Relaxed structures: Ca2Ni3CuSiGe

In Ca2Ni3CuSiGe, every Ge atom was replaced by Ga or Sn. Each began in the structure of Ca2Ni3CuSiGe, and the atoms and the lattice relaxed within its symmetry.

Ca2Ni3CuSiGe (P3m1), relaxed in r2SCAN (our DFT code):
{"group": "P3m1", "cell": {"a": 4.029, "c": 9.865}, "sites": [["Ca", "1b", "1/3", "2/3", 0.999], ["Ca", "1c", "2/3", "1/3", 0.4939], ["Cu", "1c", "2/3", "1/3", 0.7884], ["Ge", "1a", 0, 0, 0.244], ["Ni", "1b", "1/3", "2/3", 0.2826], ["Ni", "1b", "1/3", "2/3", 0.7112], ["Ni", "1c", "2/3", "1/3", 0.2044], ["Si", "1a", 0, 0, 0.7316]]}

Ca2Ni3CuSiGe (P3m1), relaxed in PBEsol (our DFT code):
{"group": "P3m1", "cell": {"a": 4.015, "c": 9.756}, "sites": [["Ca", "1b", "1/3", "2/3", 0.9988], ["Ca", "1c", "2/3", "1/3", 0.494], ["Cu", "1c", "2/3", "1/3", 0.7899], ["Ge", "1a", 0, 0, 0.2441], ["Ni", "1b", "1/3", "2/3", 0.2845], ["Ni", "1b", "1/3", "2/3", 0.7094], ["Ni", "1c", "2/3", "1/3", 0.2031], ["Si", "1a", 0, 0, 0.7313]]}

Ca2Ni3CuSiGe (P3m1), relaxed in AM05 (VASP):
{"group": "P3m1", "cell": {"a": 4.019, "c": 9.765}, "sites": [["Ca", "1b", "1/3", "2/3", 0.9987], ["Ca", "1c", "2/3", "1/3", 0.4943], ["Cu", "1c", "2/3", "1/3", 0.7896], ["Ge", "1a", 0, 0, 0.2441], ["Ni", "1b", "1/3", "2/3", 0.2845], ["Ni", "1b", "1/3", "2/3", 0.7092], ["Ni", "1c", "2/3", "1/3", 0.2032], ["Si", "1a", 0, 0, 0.7316]]}

Ca2Ni3CuSiGe (P3m1), relaxed in SOGGA (VASP):
{"group": "P3m1", "cell": {"a": 4.009, "c": 9.733}, "sites": [["Ca", "1b", "1/3", "2/3", 0.9987], ["Ca", "1c", "2/3", "1/3", 0.4941], ["Cu", "1c", "2/3", "1/3", 0.7899], ["Ge", "1a", 0, 0, 0.2441], ["Ni", "1b", "1/3", "2/3", 0.2847], ["Ni", "1b", "1/3", "2/3", 0.709], ["Ni", "1c", "2/3", "1/3", 0.2031], ["Si", "1a", 0, 0, 0.7317]]}

Ca2Ni3CuSiGe (P3m1), relaxed in r2SCAN+rVV10 (our DFT code):
{"group": "P3m1", "cell": {"a": 4.018, "c": 9.797}, "sites": [["Ca", "1b", "1/3", "2/3", 0.9989], ["Ca", "1c", "2/3", "1/3", 0.4939], ["Cu", "1c", "2/3", "1/3", 0.7894], ["Ge", "1a", 0, 0, 0.244], ["Ni", "1b", "1/3", "2/3", 0.2835], ["Ni", "1b", "1/3", "2/3", 0.7103], ["Ni", "1c", "2/3", "1/3", 0.2036], ["Si", "1a", 0, 0, 0.7315]]}

Ca2Ni3CuSiGe (P3m1), relaxed in HSE06 (our DFT code):
{"group": "P3m1", "cell": {"a": 4.047, "c": 9.851}, "sites": [["Ca", "1b", "1/3", "2/3", 0.9977], ["Ca", "1c", "2/3", "1/3", 0.4957], ["Cu", "1c", "2/3", "1/3", 0.7885], ["Ge", "1a", 0, 0, 0.2441], ["Ni", "1b", "1/3", "2/3", 0.2828], ["Ni", "1b", "1/3", "2/3", 0.711], ["Ni", "1c", "2/3", "1/3", 0.2044], ["Si", "1a", 0, 0, 0.7309]]}

Ca2Ni3CuSiGe (P3m1), relaxed in LDA (CP2K):
{"group": "P3m1", "cell": {"a": 3.972, "c": 9.667}, "sites": [["Ca", "1b", "1/3", "2/3", 0.9987], ["Ca", "1c", "2/3", "1/3", 0.4942], ["Cu", "1c", "2/3", "1/3", 0.7908], ["Ge", "1a", 0, 0, 0.2442], ["Ni", "1b", "1/3", "2/3", 0.2833], ["Ni", "1b", "1/3", "2/3", 0.7094], ["Ni", "1c", "2/3", "1/3", 0.2044], ["Si", "1a", 0, 0, 0.7303]]}

Ca2Ni3CuGaSi (P3m1), relaxed in PBEsol (our DFT code):
{"group": "P3m1", "cell": {"a": 4.032, "c": 9.758}, "sites": [["Ca", "1b", "1/3", "2/3", 0.9988], ["Ca", "1c", "2/3", "1/3", 0.494], ["Cu", "1c", "2/3", "1/3", 0.789], ["Ga", "1a", 0, 0, 0.2444], ["Ni", "1b", "1/3", "2/3", 0.2822], ["Ni", "1b", "1/3", "2/3", 0.7103], ["Ni", "1c", "2/3", "1/3", 0.2054], ["Si", "1a", 0, 0, 0.7312]]}

Ca2Ni3CuGaSi (P3m1), relaxed in SOGGA (VASP):
{"group": "P3m1", "cell": {"a": 4.026, "c": 9.737}, "sites": [["Ca", "1b", "1/3", "2/3", 0.9986], ["Ca", "1c", "2/3", "1/3", 0.4942], ["Cu", "1c", "2/3", "1/3", 0.789], ["Ga", "1a", 0, 0, 0.2442], ["Ni", "1b", "1/3", "2/3", 0.2827], ["Ni", "1b", "1/3", "2/3", 0.7098], ["Ni", "1c", "2/3", "1/3", 0.2051], ["Si", "1a", 0, 0, 0.7315]]}

Ca2Ni3CuGaSi (P3m1), relaxed in HSE06 (our DFT code):
{"group": "P3m1", "cell": {"a": 4.069, "c": 9.865}, "sites": [["Ca", "1b", "1/3", "2/3", 0.9973], ["Ca", "1c", "2/3", "1/3", 0.4962], ["Cu", "1c", "2/3", "1/3", 0.7876], ["Ga", "1a", 0, 0, 0.2442], ["Ni", "1b", "1/3", "2/3", 0.2814], ["Ni", "1b", "1/3", "2/3", 0.7117], ["Ni", "1c", "2/3", "1/3", 0.2056], ["Si", "1a", 0, 0, 0.7311]]}

Ca2Ni3CuSnSi (P3m1), relaxed in PBEsol (our DFT code):
{"group": "P3m1", "cell": {"a": 4.157, "c": 9.709}, "sites": [["Ca", "1b", "1/3", "2/3", 0.9941], ["Ca", "1c", "2/3", "1/3", 0.4978], ["Cu", "1c", "2/3", "1/3", 0.786], ["Ni", "1b", "1/3", "2/3", 0.2882], ["Ni", "1b", "1/3", "2/3", 0.7116], ["Ni", "1c", "2/3", "1/3", 0.1991], ["Si", "1a", 0, 0, 0.7337], ["Sn", "1a", 0, 0, 0.2446]]}

Ca2Ni3CuSnSi (P3m1), relaxed in AM05 (VASP):
{"group": "P3m1", "cell": {"a": 4.156, "c": 9.736}, "sites": [["Ca", "1b", "1/3", "2/3", 0.9937], ["Ca", "1c", "2/3", "1/3", 0.4983], ["Cu", "1c", "2/3", "1/3", 0.7861], ["Ni", "1b", "1/3", "2/3", 0.2877], ["Ni", "1b", "1/3", "2/3", 0.7112], ["Ni", "1c", "2/3", "1/3", 0.1997], ["Si", "1a", 0, 0, 0.7339], ["Sn", "1a", 0, 0, 0.2445]]}

Ca2Ni3CuSnSi (P3m1), relaxed in SOGGA (VASP):
{"group": "P3m1", "cell": {"a": 4.15, "c": 9.684}, "sites": [["Ca", "1b", "1/3", "2/3", 0.994], ["Ca", "1c", "2/3", "1/3", 0.4979], ["Cu", "1c", "2/3", "1/3", 0.7863], ["Ni", "1b", "1/3", "2/3", 0.2885], ["Ni", "1b", "1/3", "2/3", 0.7109], ["Ni", "1c", "2/3", "1/3", 0.1992], ["Si", "1a", 0, 0, 0.734], ["Sn", "1a", 0, 0, 0.2445]]}

Ca2Ni3CuSnSi (P3m1), relaxed in r2SCAN+rVV10 (our DFT code):
{"group": "P3m1", "cell": {"a": 4.161, "c": 9.768}, "sites": [["Ca", "1b", "1/3", "2/3", 0.9941], ["Ca", "1c", "2/3", "1/3", 0.4979], ["Cu", "1c", "2/3", "1/3", 0.7853], ["Ni", "1b", "1/3", "2/3", 0.2872], ["Ni", "1b", "1/3", "2/3", 0.7126], ["Ni", "1c", "2/3", "1/3", 0.1997], ["Si", "1a", 0, 0, 0.7339], ["Sn", "1a", 0, 0, 0.2445]]}

Ca2Ni3CuSnSi (P3m1), relaxed in HSE06 (our DFT code):
{"group": "P3m1", "cell": {"a": 4.185, "c": 9.871}, "sites": [["Ca", "1b", "1/3", "2/3", 0.9947], ["Ca", "1c", "2/3", "1/3", 0.4976], ["Cu", "1c", "2/3", "1/3", 0.7846], ["Ni", "1b", "1/3", "2/3", 0.2859], ["Ni", "1b", "1/3", "2/3", 0.7139], ["Ni", "1c", "2/3", "1/3", 0.201], ["Si", "1a", 0, 0, 0.7329], ["Sn", "1a", 0, 0, 0.2446]]}

Ca2Ni3CuSnSi (P3m1), relaxed in LDA (CP2K):
{"group": "P3m1", "cell": {"a": 4.117, "c": 9.613}, "sites": [["Ca", "1b", "1/3", "2/3", 0.9945], ["Ca", "1c", "2/3", "1/3", 0.4974], ["Cu", "1c", "2/3", "1/3", 0.7861], ["Ni", "1b", "1/3", "2/3", 0.2858], ["Ni", "1b", "1/3", "2/3", 0.712], ["Ni", "1c", "2/3", "1/3", 0.2014], ["Si", "1a", 0, 0, 0.7332], ["Sn", "1a", 0, 0, 0.2448]]}

Ca2Ni3CuSnSi (P3m1), held on the lattice of Ca2Ni3CuSiGe, relaxed in r2SCAN (our DFT code):
{"group": "P3m1", "cell": {"a": 4.029, "c": 9.865}, "sites": [["Ca", "1b", "1/3", "2/3", 0.9945], ["Ca", "1c", "2/3", "1/3", 0.4983], ["Cu", "1c", "2/3", "1/3", 0.7895], ["Ni", "1b", "1/3", "2/3", 0.2971], ["Ni", "1b", "1/3", "2/3", 0.7098], ["Ni", "1c", "2/3", "1/3", 0.1895], ["Si", "1a", 0, 0, 0.7321], ["Sn", "1a", 0, 0, 0.2446]]}

Ca2Ni3CuSnSi (P3m1), held on the lattice of Ca2Ni3CuSiGe, relaxed in PBEsol (our DFT code):
{"group": "P3m1", "cell": {"a": 4.015, "c": 9.756}, "sites": [["Ca", "1b", "1/3", "2/3", 0.9945], ["Ca", "1c", "2/3", "1/3", 0.4982], ["Cu", "1c", "2/3", "1/3", 0.7913], ["Ni", "1b", "1/3", "2/3", 0.3001], ["Ni", "1b", "1/3", "2/3", 0.7078], ["Ni", "1c", "2/3", "1/3", 0.187], ["Si", "1a", 0, 0, 0.7316], ["Sn", "1a", 0, 0, 0.2446]]}

Ca2Ni3CuSnSi (P3m1), held on the lattice of Ca2Ni3CuSiGe, relaxed in SOGGA (VASP):
{"group": "P3m1", "cell": {"a": 4.009, "c": 9.733}, "sites": [["Ca", "1b", "1/3", "2/3", 0.9943], ["Ca", "1c", "2/3", "1/3", 0.4983], ["Cu", "1c", "2/3", "1/3", 0.7915], ["Ni", "1b", "1/3", "2/3", 0.3], ["Ni", "1b", "1/3", "2/3", 0.7072], ["Ni", "1c", "2/3", "1/3", 0.1875], ["Si", "1a", 0, 0, 0.7319], ["Sn", "1a", 0, 0, 0.2445]]}

Ca2Ni3CuSnSi (P3m1), held on the lattice of Ca2Ni3CuSiGe, relaxed in HSE06 (our DFT code):
{"group": "P3m1", "cell": {"a": 4.047, "c": 9.85}, "sites": [["Ca", "1b", "1/3", "2/3", 0.9949], ["Ca", "1c", "2/3", "1/3", 0.4984], ["Cu", "1c", "2/3", "1/3", 0.7891], ["Ni", "1b", "1/3", "2/3", 0.2951], ["Ni", "1b", "1/3", "2/3", 0.7103], ["Ni", "1c", "2/3", "1/3", 0.1914], ["Si", "1a", 0, 0, 0.7311], ["Sn", "1a", 0, 0, 0.2449]]}
